Relaxed structures: Mo2S2SeTe

Superlattices of Mo2S2SeTe and Re2S2SeTe were built with (0001) interfaces. Each has n planes of Mo and then n of Re, and n was varied. Each stands free: its atoms and lattice relaxed, so the two kinds of layer share one in-plane lattice. The two pure crystals are given unstrained, in the same structure.

ReMoS2SeTe (P3m1), 1 + 1 superlattice, relaxed in rev-vdW-DF2 (VASP):
{"group": "P3m1", "cell": {"a": 3.241, "c": 13.056}, "sites": [["Mo", "1c", "2/3", "1/3", 0.7501], ["Re", "1a", 0, 0, 0.2707], ["S", "1a", 0, 0, 0.8675], ["S", "1c", "2/3", "1/3", 0.3819], ["Se", "1a", 0, 0, 0.6188], ["Te", "1c", "2/3", "1/3", 0.111]]}

Re2S2SeTe (P3m1), unstable to distortion according to a learned potential, relaxed in r2SCAN+D3(BJ) (VASP):
{"group": "P3m1", "cell": {"a": 3.297, "c": 12.717}, "sites": [["Re", "1a", 0, 0, 0.2717], ["Re", "1c", "2/3", "1/3", 0.7498], ["S", "1a", 0, 0, 0.8622], ["S", "1c", "2/3", "1/3", 0.3815], ["Se", "1a", 0, 0, 0.621], ["Te", "1c", "2/3", "1/3", 0.1137]]}

Re2S2SeTe (P3m1), unstable to distortion according to a learned potential, relaxed in rev-vdW-DF2 (VASP):
{"group": "P3m1", "cell": {"a": 3.255, "c": 12.904}, "sites": [["Re", "1a", 0, 0, 0.2723], ["Re", "1c", "2/3", "1/3", 0.751], ["S", "1a", 0, 0, 0.8648], ["S", "1c", "2/3", "1/3", 0.3838], ["Se", "1a", 0, 0, 0.6165], ["Te", "1c", "2/3", "1/3", 0.1117]]}
